Monoclinic Y4GaScN6 from first principles

Y4GaScN6 was built from Y5ScN6 (C2/m) by replacing 20% of the Y by Ga in an ordered pattern.

How was it computed?
VASP relaxed the cell in HSE06, with PBE PAW potentials (N, Sc_sv, Ga_d, Y_sv), a 520 eV cutoff, Gaussian smearing of 0.02 eV, 25% exact exchange screened at 0.2 1/Å, and energies, forces and stresses corrected to twice the k-points along each axis by r2SCAN's change. A copy was also relaxed with r2SCAN (VASP) and the machine-learned potential PET-MAD-S 1.6.

Computing times, on virtual CPUs of a shared Intel Xeon server
Method | k-points | One run
HSE06 (VASP) | 3×3×3 | 13 min on 16 CPUs
r2SCAN (VASP) | 6×6×5 | 4.8 min on 4 CPUs
PET-MAD-S 1.6 | n/a | under 1 s on 1 CPU
One run is the wall time to compute the 12-atom cell from scratch, at fixed geometry with those k-points, plus any analysis of its bands, orbitals and charges, which differs between methods. Semilocal runs correct the energies, forces and stresses of HSE06 (VASP) for a coarse k-mesh, and a single run's time leaves them out.

A machine-learned potential finds that this structure, once disturbed, distorts and gains at least 11 meV per atom. The HSE06 k-mesh is coarse, which can put its gap about 0.1 eV off.

Where are the atoms?
data_Y4GaScN6
_symmetry_space_group_name_H-M 'C2/m'
_symmetry_Int_Tables_number 12
_cell_length_a 5.849
_cell_length_b 9.95
_cell_length_c 5.849
_cell_angle_alpha 90
_cell_angle_beta 110.8
_cell_angle_gamma 90
loop_
_atom_site_label
_atom_site_fract_x
_atom_site_fract_y
_atom_site_fract_z
N1 0.261 0 0.7358
N2 0.2453 0.1574 0.2454
Sc1 0 0.5 0.5
Ga1 0 0 0
Y1 0 0.3345 0
Y2 0 0.1643 0.5

What is known of its stability?
At 0 K, PET-MAD-S 1.6 finds it unstable, with imaginary vibration at the zone centre (down to 137i cm⁻¹).

What does the calculation predict?
Property | HSE06 | r2SCAN | PET-MAD-S 1.6
Band gap (eV) | 1.56 | 1.00 | n/a
Formation energy (eV/atom) | −1.527 | −1.642 | −1.643
Volume per atom (Å³) | 13.26 | 13.42 | 13.44
Bulk modulus (GPa) | n/a | n/a | 160

In HSE06 the gap is indirect; the valence edge is mainly N p. Local-orbital AM05 in the program SIESTA disagrees on the band gap, giving 0.43 eV. PBEsol in the program VASP disagrees on the band gap, giving 0.48 eV.